Triclinic BiSb7O14 from first principles

BiSb7O14 was modelled from Bi4O7 (P-1) by replacing 87.5% of the Bi by Sb in an ordered pattern.

Method
r2SCAN: meta-GGA DFT (VASP), gave the structure
HSE06: hybrid DFT (VASP), at the r2SCAN geometry
PBEsol: plane-wave DFT (VASP), relaxed for itself

Computing times, on virtual CPUs of a shared Intel Xeon server
Method | k-points | One run
r2SCAN (VASP) | 4×4×3 | 3.5 min on 8 CPUs
PBEsol (VASP) | 4×4×3 | 5 min on 2 CPUs
TPSS (VASP) | 4×4×3 | 7.2 min on 4 CPUs
HSE06 (VASP) | 2×2×2 | 5.8 min on 16 CPUs
One run is the wall time to compute the 22-atom cell from scratch, at fixed geometry with those k-points, plus any analysis of its bands, orbitals and charges, which differs between methods.

An atom moved by 1.0 Å as the cell relaxed, so its bonds may not be those that it was built with. Spin-orbit coupling is left out of the properties listed below, though the crystal holds Bi and Sb. Optical values are for the mean permittivity over polarisations, from direct transitions, broadened by 0.1 eV or more, and lack excitons, local fields and phonons. They have a k-mesh of their own (6×6×4), which can leave them a few per cent off. For HSE06 they come from the transitions of r2SCAN, all moved by the difference between the direct gaps, which can jump by a few tenths of an eV where that gap changes its k-point or its bands. The onset of absorption is not the band gap. In tests on known crystals, it was typically 23% too low in PBEsol and 8% too low in r2SCAN, but 9% too high with the hybrid HSE06.

Structure
The crystal is triclinic (P1). Its primitive cell in POSCAR format:
BiSb7O14
1.0
6.5496 0.1548 0.1942
1.7058 7.2347 0.135
0.4219 2.585 6.9402
O Sb Bi
14 7 1
Direct
0.107 0.9342 0.7617
0.8794 0.0554 0.2319
0.2164 0.7667 0.4895
0.7808 0.2596 0.4734
0.1021 0.7024 0.1463
0.9058 0.2805 0.8484
0.1982 0.1574 0.3712
0.7742 0.8627 0.6155
0.2862 0.0327 0.0182
0.7157 0.9463 0.979
0.4833 0.4193 0.7079
0.5271 0.6029 0.2938
0.4829 0.3352 0.1214
0.5182 0.6803 0.8908
0.0004 0.9932 0.9986
0.9941 0.0025 0.4958
0.2505 0.5385 0.3993
0.7631 0.4618 0.6039
0.2928 0.5419 0.8844
0.7235 0.4499 0.1436
0.525 0.9761 0.7688
0.4734 0.0007 0.2565

Properties
Method | Band gap (eV) | Formation energy (eV/atom) | Volume per atom (Å³) | Onset of strong absorption (10 per μm), in eV
r2SCAN | 2.92 | −1.483 | 14.77 | 3.43
HSE06 | 3.62 | n/a | n/a | 4.08
PBEsol | 2.31 | −1.416 | 14.54 | 2.92

In r2SCAN the gap is indirect; the valence edge is mainly O p and Sb s; the conduction edge is mainly O p, Sb p and Sb s.